Relaxed structures: ScZnInO4

Biaxial strain was applied to ScZnInO4 in the (0001) plane. Positive strain is tensile. The atoms and the rest of the lattice relaxed, so that the only stress is the imposed one.

ScZnInO4 (R3m), -1% biaxial strain in the (0001) plane, relaxed in PBE (VASP):
{"group": "R3m", "cell": {"a": 3.403, "c": 27.07}, "sites": [["In", "3a", 0, 0, 0.0009], ["O", "3a", 0, 0, 0.1206], ["O", "3a", 0, 0, 0.2955], ["O", "3a", 0, 0, 0.708], ["O", "3a", 0, 0, 0.8665], ["Sc", "3a", 0, 0, 0.7867], ["Zn", "3a", 0, 0, 0.2218]]}

ScZnInO4 (R3m), +1% biaxial strain in the (0001) plane, relaxed in PBE (VASP):
{"group": "R3m", "cell": {"a": 3.472, "c": 26.64}, "sites": [["In", "3a", 0, 0, 0.0005], ["O", "3a", 0, 0, 0.121], ["O", "3a", 0, 0, 0.296], ["O", "3a", 0, 0, 0.7073], ["O", "3a", 0, 0, 0.8674], ["Sc", "3a", 0, 0, 0.7868], ["Zn", "3a", 0, 0, 0.221]]}

ScZnInO4 (R3m), +2% biaxial strain in the (0001) plane, relaxed in PBE (VASP):
{"group": "R3m", "cell": {"a": 3.506, "c": 26.416}, "sites": [["In", "3a", 0, 0, 0.0003], ["O", "3a", 0, 0, 0.1212], ["O", "3a", 0, 0, 0.2962], ["O", "3a", 0, 0, 0.707], ["O", "3a", 0, 0, 0.8678], ["Sc", "3a", 0, 0, 0.7868], ["Zn", "3a", 0, 0, 0.2207]]}

ScZnInO4 (R3m), +2% biaxial strain in the (0001) plane, other dimensions held, relaxed in PBE (VASP):
{"group": "R3m", "cell": {"a": 3.506, "c": 26.86}, "sites": [["In", "3a", 0, 0, 0.0007], ["O", "3a", 0, 0, 0.1209], ["O", "3a", 0, 0, 0.2961], ["O", "3a", 0, 0, 0.7073], ["O", "3a", 0, 0, 0.8671], ["Sc", "3a", 0, 0, 0.7868], ["Zn", "3a", 0, 0, 0.2212]]}
